Relaxed structures: Cu2InGaS4

Shear strain was applied to Cu2InGaS4 between [001] and [110]. The strain is the decrease of the right angle between them, in hundredths of a radian. Only the atoms relaxed in the strained cells.

Cu2InGaS4 (I-4), relaxed in GAM (VASP):
{"group": "I-4", "cell": {"a": 5.558, "c": 11.036}, "sites": [["Cu", "2a", 0, 0, 0], ["Cu", "2d", 0, 0.5, 0.75], ["Ga", "2c", 0, 0.5, 0.25], ["In", "2b", 0, 0, 0.5], ["S", "8g", 0.235, 0.2461, 0.1308]]}

Cu2InGaS4 (I-4), relaxed in r2SCAN+D3(BJ)-ATM (our DFT code):
{"group": "I-4", "cell": {"a": 5.394, "c": 10.803}, "sites": [["Cu", "2a", 0, 0, 0], ["Cu", "2d", 0, 0.5, 0.75], ["Ga", "2c", 0, 0.5, 0.25], ["In", "2b", 0, 0, 0.5], ["S", "8g", 0.2342, 0.2358, 0.1315]]}

Cu2InGaS4 (I-4), relaxed in HISS (our DFT code):
{"group": "I-4", "cell": {"a": 5.434, "c": 10.813}, "sites": [["Cu", "2a", 0, 0, 0], ["Cu", "2d", 0, 0.5, 0.75], ["Ga", "2c", 0, 0.5, 0.25], ["In", "2b", 0, 0, 0.5], ["S", "8g", 0.2347, 0.2453, 0.1311]]}

Cu2InGaS4 (I-4), relaxed in WC (SIESTA):
{"group": "I-4", "cell": {"a": 5.408, "c": 10.882}, "sites": [["Cu", "2a", 0, 0, 0], ["Cu", "2d", 0, 0.5, 0.75], ["Ga", "2c", 0, 0.5, 0.25], ["In", "2b", 0, 0, 0.5], ["S", "8g", 0.2314, 0.7651, 0.8686]]}

Cu2InGaS4 (I-4), +1.8% shear strain between [001] and [110], relaxed in HSE06 (our DFT code):
8
Lattice="5.4367 0.0493 3.8582 5.4367 0.0493 -3.8582 -5.4022 3.8089 0" pbc="T T T"
S -1.397 3.802 -2.019
Cu 2.736 1.965 -1.928
Cu 0 0.016 0.002
In 5.436 0.06 -0.007
S 1.446 1.847 0.032
S 6.878 2.072 -0.028
Ga 2.735 1.955 1.933
S 4.016 0.054 2.016

Cu2InGaS4 (I-4), +1.8% shear strain between [001] and [110], relaxed in PBEsol (our DFT code):
8
Lattice="5.3926 0.0485 3.8013 5.3926 0.0485 -3.8013 -5.3584 3.7527 0" pbc="T T T"
S -1.387 3.787 -2.031
Cu 2.714 1.936 -1.897
Cu 0 0.016 -0.001
In 5.392 0.061 -0.006
S 1.434 1.778 -0.01
S 6.827 2.083 0.015
Ga 2.713 1.926 1.903
S -1.38 3.764 2.027

Cu2InGaS4 (I-4), +1.8% shear strain between [001] and [110], relaxed in r2SCAN (our DFT code):
8
Lattice="5.4208 0.0489 3.8298 5.4208 0.0489 -3.8298 -5.3864 3.7809 0" pbc="T T T"
S -1.395 3.795 -2.03
Cu 2.728 1.95 -1.912
Cu 0 0.016 0
In 5.42 0.062 -0.007
S 1.443 1.808 0.01
S 6.863 2.083 -0.005
Ga 2.727 1.94 1.918
S -1.387 3.812 2.026

Cu2InGaS4 (I-4), +1.8% shear strain between [001] and [110], relaxed in GAM (VASP):
8
Lattice="5.5187 0.0502 3.93 5.5187 0.0502 -3.93 -5.4837 3.8798 0" pbc="T T T"
Cu 2.777 1.998 -1.965
S -1.414 3.863 -2.04
Cu 0 0.011 0
In 5.519 0.06 -0.006
S 1.464 1.898 0.046
S 6.978 2.097 -0.042
S 4.08 0.071 2.038
Ga 2.777 1.992 1.969

Cu2InGaS4 (I-4), +1.8% shear strain between [001] and [110], relaxed in r2SCAN+D3(BJ)-ATM (our DFT code):
8
Lattice="5.4011 0.0487 3.8143 5.4011 0.0487 -3.8143 -5.3669 3.7656 0" pbc="T T T"
S -1.391 3.781 -2.024
Cu 2.718 1.943 -1.904
Cu 0 0.017 0
In 5.401 0.062 -0.007
S 1.438 1.798 0.008
S 6.839 2.076 -0.003
Ga 2.717 1.932 1.911
S -1.382 3.794 2.02

Cu2InGaS4 (I-4), +1.8% shear strain between [001] and [110], relaxed in HISS (our DFT code):
8
Lattice="5.4062 0.0491 3.8423 5.4062 0.0491 -3.8423 -5.3719 3.7933 0" pbc="T T T"
S -1.389 3.776 -1.999
Cu 2.721 1.958 -1.922
Cu 0 0.017 0.003
In 5.406 0.059 -0.007
S 1.438 1.85 0.042
S 6.838 2.052 -0.039
Ga 2.72 1.947 1.925
S 3.994 0.065 1.997

Cu2InGaS4 (I-4), +1.8% shear strain between [001] and [110], relaxed in WC (SIESTA):
8
Lattice="5.4417 0.0488 3.824 5.4417 0.0488 -3.824 -5.4072 3.7751 0" pbc="T T T"
S 4.008 0.036 -2.043
Cu 2.739 1.947 -1.909
Cu 0 0.017 0
In 5.442 0.061 -0.006
S 1.447 1.789 -0.011
S 6.888 2.095 0.016
Ga 2.738 1.938 1.915
S -1.391 3.785 2.038

Cu2InGaS4 (I-4), +3.6% shear strain between [001] and [110], relaxed in HSE06 (our DFT code):
8
Lattice="5.4367 0.0985 3.8582 5.4367 0.0985 -3.8582 -5.3677 3.7597 0" pbc="T T T"
S -1.368 3.776 -2.02
Cu 2.755 2.001 -1.927
Cu 0.001 0.033 0.003
In 5.435 0.121 -0.013
S 1.465 1.853 0.033
S 6.893 2.126 -0.026
Ga 2.751 1.981 1.937
S 4.021 0.078 2.014

Cu2InGaS4 (I-4), +3.6% shear strain between [001] and [110], relaxed in PBEsol (our DFT code):
8
Lattice="5.3926 0.0971 3.8013 5.3926 0.0971 -3.8013 -5.3242 3.7042 0" pbc="T T T"
S -1.356 3.76 -2.034
Cu 2.733 1.972 -1.893
Cu 0.001 0.031 -0.001
In 5.391 0.123 -0.013
S 1.451 1.783 -0.008
S 6.845 2.136 0.018
Ga 2.729 1.952 1.906
S -1.342 3.738 2.025

Cu2InGaS4 (I-4), +3.6% shear strain between [001] and [110], relaxed in r2SCAN (our DFT code):
8
Lattice="5.4208 0.0978 3.8298 5.4208 0.0978 -3.8298 -5.352 3.732 0" pbc="T T T"
S -1.366 3.768 -2.032
Cu 2.747 1.987 -1.91
Cu 0.001 0.033 0.002
In 5.419 0.123 -0.014
S 1.461 1.813 0.011
S 6.879 2.137 -0.003
Ga 2.743 1.965 1.921
S -1.348 3.786 2.025

Cu2InGaS4 (I-4), +3.6% shear strain between [001] and [110], relaxed in GAM (VASP):
8
Lattice="5.5187 0.1004 3.93 5.5187 0.1004 -3.93 -5.4487 3.8296 0" pbc="T T T"
Cu 2.797 2.032 -1.964
S -1.384 3.839 -2.042
Cu 0.002 0.022 0
In 5.517 0.121 -0.013
S 1.483 1.906 0.048
S 6.993 2.153 -0.039
S 4.084 0.099 2.037
Ga 2.792 2.019 1.974

Cu2InGaS4 (I-4), +3.6% shear strain between [001] and [110], relaxed in r2SCAN+D3(BJ)-ATM (our DFT code):
8
Lattice="5.4011 0.0974 3.8143 5.4011 0.0974 -3.8143 -5.3326 3.7169 0" pbc="T T T"
S -1.36 3.753 -2.027
Cu 2.738 1.978 -1.9
Cu 0.001 0.034 0
In 5.399 0.124 -0.014
S 1.455 1.805 0.01
S 6.855 2.13 0
Ga 2.733 1.957 1.914
S -1.344 3.767 2.018

Cu2InGaS4 (I-4), +3.6% shear strain between [001] and [110], relaxed in HISS (our DFT code):
8
Lattice="5.4062 0.0981 3.8423 5.4062 0.0981 -3.8423 -5.3376 3.7442 0" pbc="T T T"
S -1.361 3.75 -2.001
Cu 2.739 1.994 -1.922
Cu 0.001 0.033 0.005
In 5.405 0.119 -0.013
S 1.458 1.855 0.043
S 6.852 2.106 -0.037
Ga 2.736 1.973 1.929
S 4 0.089 1.996

Cu2InGaS4 (I-4), +3.6% shear strain between [001] and [110], relaxed in WC (SIESTA):
8
Lattice="5.4417 0.0976 3.824 5.4417 0.0976 -3.824 -5.3727 3.7263 0" pbc="T T T"
S -1.368 3.784 -2.046
Cu 2.758 1.983 -1.904
Cu 0 0.034 -0.001
In 5.441 0.123 -0.013
S 1.465 1.795 -0.009
S 6.905 2.149 0.019
Ga 2.754 1.963 1.919
S -1.353 3.759 2.036

Cu2InGaS4 (I-4), +5.4% shear strain between [001] and [110], relaxed in HSE06 (our DFT code):
8
Lattice="5.4367 0.1478 3.8582 5.4367 0.1478 -3.8582 -5.3332 3.7104 0" pbc="T T T"
S -1.338 3.749 -2.022
Cu 2.775 2.037 -1.927
Cu 0.003 0.05 0.005
In 5.433 0.181 -0.02
S 1.485 1.859 0.034
S 6.907 2.18 -0.023
Ga 2.766 2.006 1.941
S -1.307 3.813 2.013

Cu2InGaS4 (I-4), +5.4% shear strain between [001] and [110], relaxed in PBEsol (our DFT code):
8
Lattice="5.3926 0.1456 3.8013 5.3926 0.1456 -3.8013 -5.29 3.6557 0" pbc="T T T"
S -1.325 3.733 -2.037
Cu 2.753 2.007 -1.888
Cu 0.002 0.047 -0.003
In 5.389 0.184 -0.019
S 1.467 1.79 -0.006
S 6.862 2.19 0.021
Ga 2.743 1.978 1.909
S -1.304 3.713 2.023

Cu2InGaS4 (I-4), +5.4% shear strain between [001] and [110], relaxed in r2SCAN (our DFT code):
8
Lattice="5.4208 0.1467 3.8298 5.4208 0.1467 -3.8298 -5.3176 3.6831 0" pbc="T T T"
S -1.335 3.74 -2.035
Cu 2.768 2.023 -1.907
Cu 0.003 0.049 0.001
In 5.417 0.185 -0.021
S 1.478 1.82 0.013
S 6.896 2.191 0
Ga 2.758 1.991 1.925
S -1.309 3.761 2.023

Cu2InGaS4 (I-4), +5.4% shear strain between [001] and [110], relaxed in GAM (VASP):
8
Lattice="5.5187 0.1505 3.93 5.5187 0.1505 -3.93 -5.4137 3.7794 0" pbc="T T T"
Cu 2.818 2.063 -1.965
S -1.353 3.815 -2.042
Cu 0.004 0.031 -0.001
In 5.515 0.181 -0.018
S 1.503 1.915 0.049
S 7.008 2.211 -0.038
S 4.088 0.128 2.036
Ga 2.808 2.048 1.977

Cu2InGaS4 (I-4), +5.4% shear strain between [001] and [110], relaxed in r2SCAN+D3(BJ)-ATM (our DFT code):
8
Lattice="5.4011 0.1461 3.8143 5.4011 0.1461 -3.8143 -5.2983 3.6682 0" pbc="T T T"
S -1.33 3.725 -2.029
Cu 2.758 2.013 -1.897
Cu 0.003 0.052 -0.001
In 5.397 0.187 -0.021
S 1.472 1.811 0.012
S 6.872 2.184 0.003
Ga 2.748 1.982 1.917
S -1.305 3.742 2.016

Cu2InGaS4 (I-4), +5.4% shear strain between [001] and [110], relaxed in HISS (our DFT code):
8
Lattice="5.4062 0.1472 3.8423 5.4062 0.1472 -3.8423 -5.3033 3.6951 0" pbc="T T T"
S -1.332 3.724 -2.002
Cu 2.759 2.03 -1.922
Cu 0.002 0.05 0.007
In 5.403 0.178 -0.02
S 1.478 1.861 0.044
S 6.866 2.16 -0.035
Ga 2.751 1.998 1.933
S 4.006 0.113 1.995

Cu2InGaS4 (I-4), +5.4% shear strain between [001] and [110], relaxed in WC (SIESTA):
8
Lattice="5.4417 0.1465 3.824 5.4417 0.1465 -3.824 -5.3381 3.6775 0" pbc="T T T"
S -1.337 3.756 -2.048
Cu 2.778 2.018 -1.902
Cu 0.002 0.052 0
In 5.439 0.184 -0.02
S 1.483 1.801 -0.008
S 6.921 2.203 0.022
Ga 2.769 1.988 1.922
S -1.313 3.733 2.035
